Relaxed structures: Na2PtSe2

In Na2PtSe2, one Na atom in 12 (8-fold site) was replaced by Li, Cd or Pb. All runs used one cell of 30 atoms, in which the atoms and the lattice relaxed.

Na2PtSe2 (Cmc21), relaxed in HISS:
{"group": "Cmc2_1", "cell": {"a": 3.689, "b": 10.811, "c": 11.368}, "sites": [["Na", "4a", 0, 0.064, 0.0047], ["Na", "4a", 0, 0.3249, 0.2268], ["Pt", "4a", 0, 0.3648, 0.8833], ["Se", "4a", 0, 0.0502, 0.2647], ["Se", "4a", 0, 0.2202, 0.5022]]}

Li substituting for Na (8-fold site) in Na2PtSe2 (Cmc21), 1 in 12, relaxed in r2SCAN:
30
Lattice="5.5591 5.3155 0.0152 -5.5591 5.3155 0.0152 0 0.0324 11.3701" pbc="T T T"
Na 0.016 0.643 0.032
Se 1.853 2.963 0.042
Na -1.869 5.958 0.047
Se -1.837 2.96 0.059
Se -0.016 8.276 0.074
Na -0.017 3.457 2.58
Na -1.836 8.773 2.595
Se 1.853 5.96 2.927
Se 0.019 0.501 2.995
Se -1.872 5.816 3.01
Li 1.853 8.689 3.102
Pt -0.007 6.799 4.335
Pt 3.713 6.799 4.335
Pt -3.706 6.769 4.375
Se -0.003 2.374 5.724
Na -1.823 4.69 5.742
Na 1.853 4.686 5.663
Se -1.85 7.69 5.739
Se 1.853 7.744 5.688
Na -0.03 10.006 5.758
Na -1.841 1.873 8.324
Na 1.853 1.883 8.303
Na -0.012 7.188 8.339
Se 1.853 4.808 8.637
Se -1.864 4.796 8.673
Se 0.011 10.111 8.688
Pt 0 3.894 10.031
Pt 3.706 3.894 10.031
Pt -3.706 3.879 10.055
Na 1.853 6.034 11.353

Li substituting for Na (8-fold site) in Na2PtSe2 (Cmc21), 1 in 12, relaxed in PBEsol:
30
Lattice="5.5465 5.2969 0.02 -5.5465 5.2969 0.02 0 0.0428 11.2929" pbc="T T T"
Na 0.014 0.661 0.014
Na -1.863 5.958 0.034
Se -1.836 2.975 0.093
Se 1.849 2.973 0.07
Se -0.013 8.272 0.113
Na -0.013 3.499 2.582
Na -1.836 8.796 2.602
Se 1.849 6.016 2.889
Se 0.021 0.553 2.964
Se -1.87 5.85 2.984
Li 1.849 8.708 3.082
Pt -0.007 6.802 4.308
Pt 3.704 6.802 4.308
Pt -3.698 6.762 4.356
Na 1.849 4.663 5.606
Se -0.004 2.347 5.704
Na -1.815 4.661 5.687
Se -1.845 7.644 5.724
Se 1.849 7.707 5.665
Na -0.034 9.958 5.707
Na -1.839 1.823 8.271
Na 1.849 1.829 8.259
Na -0.01 7.12 8.291
Se -1.86 4.727 8.61
Se 1.849 4.734 8.573
Se 0.011 10.024 8.63
Pt -3.698 3.857 10
Pt -0.001 3.871 9.976
Pt 3.698 3.871 9.976
Na 1.849 6.037 11.254

Li substituting for Na (8-fold site) in Na2PtSe2 (Cmc21), 1 in 12, relaxed in r2SCAN+rVV10:
30
Lattice="5.5416 5.2723 0.0155 -5.5416 5.2723 0.0155 0 0.0332 11.2338" pbc="T T T"
Na 0.013 0.63 0.024
Na -1.861 5.903 0.04
Se -1.835 2.915 0.09
Se 1.847 2.915 0.071
Se -0.012 8.188 0.106
Na -0.007 3.449 2.555
Na -1.84 8.721 2.57
Se 0.023 0.505 2.945
Se 1.847 5.919 2.879
Se -1.87 5.777 2.961
Li 1.847 8.643 3.001
Pt -3.694 6.733 4.329
Pt -0.007 6.757 4.288
Pt 3.701 6.757 4.288
Na 1.847 4.661 5.592
Se 1.847 7.7 5.64
Se -0.004 2.378 5.678
Na -1.82 4.662 5.663
Se -1.843 7.65 5.694
Na -0.027 9.935 5.679
Na -1.839 1.843 8.209
Na 1.847 1.849 8.199
Na -0.008 7.115 8.224
Se 1.847 4.755 8.526
Se -1.857 4.748 8.562
Se 0.01 10.021 8.577
Pt -3.694 3.833 9.944
Pt -0.001 3.846 9.924
Pt 3.695 3.846 9.924
Na 1.847 5.972 11.207

Li substituting for Na (8-fold site) in Na2PtSe2 (Cmc21), 1 in 12, relaxed in HISS:
30
Lattice="5.5274 5.3393 0.0169 -5.5274 5.3393 0.0169 0 0.036 11.4474" pbc="T T T"
Se -1.823 2.998 0.031
Se 1.842 3.002 0.015
Na 1.842 6.056 0.024
Se -0.02 8.337 0.048
Na 0.018 0.664 0.074
Na -1.861 6.003 0.091
Na -0.023 3.466 2.559
Na -1.819 8.805 2.576
Se 0.019 0.489 3.041
Se 1.842 5.981 2.969
Se -1.861 5.828 3.058
Li 1.842 8.748 3.139
Pt -3.685 6.777 4.403
Pt -0.007 6.812 4.36
Pt 3.692 6.812 4.36
Se -0.003 2.358 5.735
Na 1.842 4.684 5.739
Se 1.842 7.764 5.688
Na -1.808 4.693 5.824
Se -1.839 7.698 5.752
Na -0.034 10.032 5.841
Na 1.842 1.898 8.328
Na -1.828 1.888 8.352
Na -0.015 7.227 8.369
Se 1.842 4.842 8.717
Se -1.855 4.827 8.755
Se 0.012 10.166 8.771
Pt -3.685 3.917 10.121
Pt 0 3.933 10.093
Pt 3.684 3.933 10.093

Cd substituting for Na (8-fold site) in Na2PtSe2 (Cmc21), 1 in 12, relaxed in r2SCAN:
30
Lattice="5.5609 5.3378 0.0287 -5.5609 5.3378 0.0287 0 0.0605 11.3491" pbc="T T T"
Na 0.018 0.659 0.033
Se -1.868 2.977 0.101
Se 1.854 2.964 0.088
Na -1.872 5.997 0.062
Se 0.014 8.315 0.13
Na -0.016 3.465 2.616
Na -1.837 8.803 2.645
Cd 1.854 8.777 2.689
Se 0.036 0.492 2.991
Se -1.89 5.83 3.019
Se 1.854 5.906 2.969
Pt 0.003 6.834 4.347
Pt 3.704 6.834 4.347
Pt -3.707 6.825 4.376
Se -0.003 2.417 5.696
Na -1.859 4.713 5.742
Na 1.854 4.724 5.724
Se -1.851 7.755 5.725
Se 1.854 7.741 5.779
Na 0.006 10.051 5.77
Na -1.842 1.922 8.29
Na 1.854 1.925 8.292
Na -0.012 7.26 8.319
Se -1.853 4.854 8.684
Se 1.854 4.858 8.677
Se -0.001 10.192 8.713
Pt -3.707 3.935 10.048
Pt -0.001 3.94 10.064
Pt 3.708 3.94 10.064
Na 1.854 6.063 11.375

Cd substituting for Na (8-fold site) in Na2PtSe2 (Cmc21), 1 in 12, relaxed in PBEsol:
30
Lattice="5.5446 5.3213 0.0318 -5.5446 5.3213 0.0318 0 0.0673 11.2815" pbc="T T T"
Na 0.021 0.678 0.016
Na -1.869 6 0.048
Se -1.867 2.996 0.125
Se 1.848 2.982 0.114
Se 0.019 8.318 0.157
Na -0.024 3.506 2.615
Na -1.824 8.827 2.647
Cd 1.848 8.791 2.688
Se 1.848 5.953 2.931
Se 0.044 0.545 2.963
Se -1.892 5.867 2.995
Pt 0.001 6.824 4.321
Pt 3.696 6.824 4.321
Pt -3.696 6.829 4.361
Se -0.01 2.388 5.682
Na -1.861 4.68 5.688
Na 1.848 4.689 5.671
Se -1.838 7.709 5.714
Se 1.848 7.687 5.75
Na 0.013 10.001 5.72
Na -1.835 1.874 8.255
Na 1.848 1.875 8.258
Na -0.013 7.196 8.287
Se -1.845 4.791 8.624
Se 1.848 4.791 8.62
Se -0.004 10.112 8.656
Pt -3.696 3.917 9.992
Pt -0.002 3.922 10.016
Pt 3.698 3.922 10.016
Na 1.848 6.074 11.285

Cd substituting for Na (8-fold site) in Na2PtSe2 (Cmc21), 1 in 12, relaxed in r2SCAN+rVV10:
30
Lattice="5.5443 5.2905 0.0308 -5.5443 5.2905 0.0308 0 0.0651 11.2321" pbc="T T T"
Na 0.017 0.643 0.025
Se -1.862 2.929 0.124
Se 1.848 2.916 0.111
Na -1.865 5.934 0.055
Se 0.014 8.219 0.154
Na -0.011 3.45 2.587
Na -1.837 8.74 2.618
Cd 1.848 8.714 2.671
Se 0.038 0.492 2.947
Se 1.848 5.857 2.928
Se -1.886 5.782 2.978
Pt -3.696 6.78 4.336
Pt 0.004 6.79 4.306
Pt 3.692 6.79 4.306
Se -0.003 2.42 5.655
Na -1.851 4.687 5.679
Na 1.848 4.698 5.659
Se -1.846 7.71 5.686
Se 1.848 7.701 5.739
Na 0.003 9.977 5.71
Na -1.835 1.895 8.198
Na 1.848 1.898 8.197
Na -0.013 7.186 8.229
Se -1.847 4.808 8.587
Se 1.848 4.811 8.58
Se -0.001 10.098 8.618
Pt -3.696 3.89 9.952
Pt 0 3.896 9.969
Pt 3.696 3.896 9.969
Na 1.848 6.004 11.251

Pb substituting for Na (8-fold site) in Na2PtSe2 (Cmc21), 1 in 12, relaxed in r2SCAN:
30
Lattice="5.5864 5.4056 0.0402 -5.5864 5.4056 0.0402 0 0.084 11.3227" pbc="T T T"
Na 0.011 0.654 0.017
Se -1.877 2.954 0.059
Se 1.862 2.973 0.087
Na 1.862 6.024 0.067
Na -1.873 6.06 0.057
Se 0.015 8.359 0.099
Na 0.021 3.513 2.597
Na -1.883 8.918 2.637
Pb 1.862 8.838 2.652
Se -0.004 0.568 2.979
Se 1.862 5.876 3.035
Se -1.858 5.974 3.019
Pt -3.724 6.923 4.37
Pt 0.01 6.939 4.367
Pt 3.714 6.939 4.367
Se 0.002 2.473 5.681
Se -1.864 7.878 5.721
Na -1.863 4.81 5.755
Na 1.862 4.79 5.761
Se 1.862 7.882 5.782
Na 0.001 10.216 5.795
Na -1.846 1.994 8.276
Na 1.862 1.988 8.285
Na -0.016 7.4 8.316
Se 1.862 4.948 8.691
Se -1.857 4.956 8.688
Se -0.005 10.362 8.728
Pt -3.724 4.008 10.032
Pt 0.004 4.014 10.056
Pt 3.72 4.014 10.056

Pb substituting for Na (8-fold site) in Na2PtSe2 (Cmc21), 1 in 12, relaxed in PBEsol:
30
Lattice="5.5708 5.3858 0.0448 -5.5708 5.3858 0.0448 0 0.0938 11.2577" pbc="T T T"
Se -1.876 2.968 0.088
Se 1.857 2.986 0.118
Na 1.857 6.025 0.05
Se 0.019 8.353 0.132
Na 0.01 3.551 2.594
Na -1.867 8.937 2.639
Pb 1.857 8.858 2.663
Se 0.001 0.617 2.954
Se 1.857 5.915 3.004
Se -1.858 6.003 2.999
Pt 0.01 6.935 4.339
Pt 3.704 6.935 4.339
Pt -3.714 6.919 4.353
Se -0.004 2.446 5.66
Na -1.855 4.783 5.708
Na 1.857 4.761 5.71
Se -1.853 7.832 5.705
Se 1.857 7.841 5.747
Na -0.002 10.169 5.753
Na -1.84 1.946 8.24
Na 1.857 1.935 8.249
Na -0.017 7.332 8.285
Se -1.847 4.888 8.634
Se 1.857 4.874 8.637
Se -0.009 10.274 8.678
Pt -3.714 3.987 9.983
Pt 0.004 3.991 10.013
Pt 3.71 3.991 10.013
Na 0.013 0.76 11.26
Na -1.87 6.146 11.305

Pb substituting for Na (8-fold site) in Na2PtSe2 (Cmc21), 1 in 12, relaxed in r2SCAN+rVV10:
30
Lattice="5.5687 5.3561 0.0398 -5.5687 5.3561 0.0398 0 0.0833 11.2176" pbc="T T T"
Na 0.011 0.638 0.009
Na -1.867 5.994 0.049
Se -1.87 2.908 0.073
Se 1.856 2.927 0.104
Na 1.856 5.96 0.067
Se 0.014 8.264 0.113
Na 0.015 3.497 2.568
Pb 1.856 8.776 2.625
Na -1.871 8.853 2.608
Se -0.009 0.573 2.937
Se 1.856 5.819 3.002
Se -1.847 5.929 2.977
Pt -3.712 6.872 4.328
Pt 0.012 6.889 4.332
Pt 3.7 6.889 4.332
Se 0.003 2.468 5.645
Na -1.857 4.774 5.691
Na 1.856 4.756 5.705
Se -1.859 7.824 5.685
Na 0.001 10.13 5.731
Se 1.856 7.822 5.754
Na -1.837 1.96 8.201
Na 1.856 1.956 8.206
Na -0.019 7.316 8.241
Se -1.849 4.905 8.594
Se 1.856 4.903 8.6
Se -0.007 10.261 8.633
Pt -3.712 3.959 9.939
Pt 0.006 3.965 9.964
Pt 3.707 3.965 9.964
